Relaxed structures: Pt2S2SeTe

The amount of As in Pt2S2SeTe was varied, by putting it in place of one Te atom in cells of 48 and 24 atoms. In each cell the atoms and the lattice relaxed.

As substituting for Te in Pt2S2SeTe (Pm), 12.5% As, relaxed in PBE+D3(BJ):
48
Lattice="-0.0056 -7.4869 6.4961 -0.0056 7.4869 6.4961 -9.4859 0 6.5061" pbc="T T T"
S -1.296 0 2.146
Pt -0.05 -3.742 4.303
Pt -4.82 0 4.298
Pt -0.05 3.742 4.303
Pt -0.025 0 4.351
S -1.141 -1.849 5.42
S -1.141 1.849 5.42
Te -3.35 -3.748 6.52
Te -8.085 0 6.523
Te -3.357 0 6.501
Te -3.35 3.748 6.52
Pt -0.068 -5.611 7.612
Pt -4.822 -1.872 7.607
Pt -0.056 -1.828 7.584
Pt -0.056 1.828 7.584
Pt -4.822 1.872 7.607
Pt -0.068 5.611 7.612
S -1.288 0 8.637
S -1.304 -3.762 8.668
S -6.049 -3.744 8.663
S -6.054 0 8.651
S -6.049 3.744 8.663
S -1.304 3.762 8.668
Se -3.549 -5.611 9.74
Se -3.548 -1.87 9.742
Se -3.548 1.87 9.742
Se -3.549 5.611 9.74
Se -8.265 -1.864 9.757
Se -8.265 1.864 9.757
Pt -4.819 -3.735 10.814
Pt -4.82 0 10.812
Pt -0.064 0 10.799
Pt -4.819 3.735 10.814
S -5.928 -5.609 11.909
S -1.169 -1.876 11.906
S -5.946 -1.848 11.927
S -5.946 1.848 11.927
S -1.169 1.876 11.906
S -5.928 5.609 11.909
Te -8.092 -3.719 13.02
As -8.215 0 13.028
Te -3.356 0 13.015
Te -8.092 3.719 13.02
Pt -4.833 -1.87 14.106
Pt -4.833 1.87 14.106
S -6.078 0 15.123
Se -8.279 -1.862 16.224
Se -8.279 1.862 16.224

As substituting for Te in Pt2S2SeTe (Pm), 25% As, relaxed in PBE+D3(BJ):
24
Lattice="-4.7342 0 6.4899 4.7115 0 6.4714 -4.7228 7.467 0.0093" pbc="T T T"
S -1.339 0 2.083
S -1.299 3.721 2.171
Se -3.509 1.856 3.229
Se -3.516 5.603 3.253
Pt -0.042 0 4.327
Pt -4.788 3.727 4.307
Pt -0.065 3.74 4.297
S -1.152 1.843 5.406
S -5.875 5.624 5.415
S -1.2 5.611 5.405
Te -3.348 0 6.498
As 1.27 0 6.512
Te 1.385 3.713 6.5
Te -3.338 3.754 6.509
Pt -0.061 1.823 7.568
Pt -4.811 1.871 7.599
Pt -4.783 5.644 7.577
Pt -0.088 5.596 7.59
S -1.289 0 8.628
S -1.311 3.746 8.651
Se -3.528 1.864 9.734
Se -3.52 5.611 9.709
Pt -0.084 0 10.774
S -1.211 1.856 11.885
